Relaxed structures: BiSbTe3

A second layer was laid on a sheet of BiSbTe3, in different stackings. The atoms and the in-plane lattice relaxed, and the threefold axis kept the layers from sliding.

A sheet of BiSbTe3, two layers, parallel, Te over Sb, relaxed in PBE+D3(BJ) (Quantum ESPRESSO):
10
Lattice="4.2906 0 0 -2.1453 3.7157 0 0 0 30.9795" pbc="T T F"
Te 0 0 6.526
Bi 0 2.477 8.302
Te 2.145 1.239 10.378
Sb 0 0 12.32
Te 0 2.477 14.025
Te 0 0 16.957
Bi 0 2.477 18.745
Te 2.145 1.239 20.81
Sb 0 0 22.766
Te 0 2.477 24.459

A sheet of BiSbTe3, two layers, parallel, Te over a deeper Te, relaxed in PBE+D3(BJ) (Quantum ESPRESSO):
10
Lattice="4.3066 0 0 -2.1533 3.7296 0 0 0 30.9795" pbc="T T F"
Te 0 0 6.731
Bi 0 2.486 8.496
Te 2.153 1.243 10.57
Sb 0 0 12.51
Te 0 2.486 14.21
Te 2.153 1.243 16.774
Bi 0 0 18.561
Te 0 2.486 20.617
Sb 2.153 1.243 22.57
Te 0 0 24.251
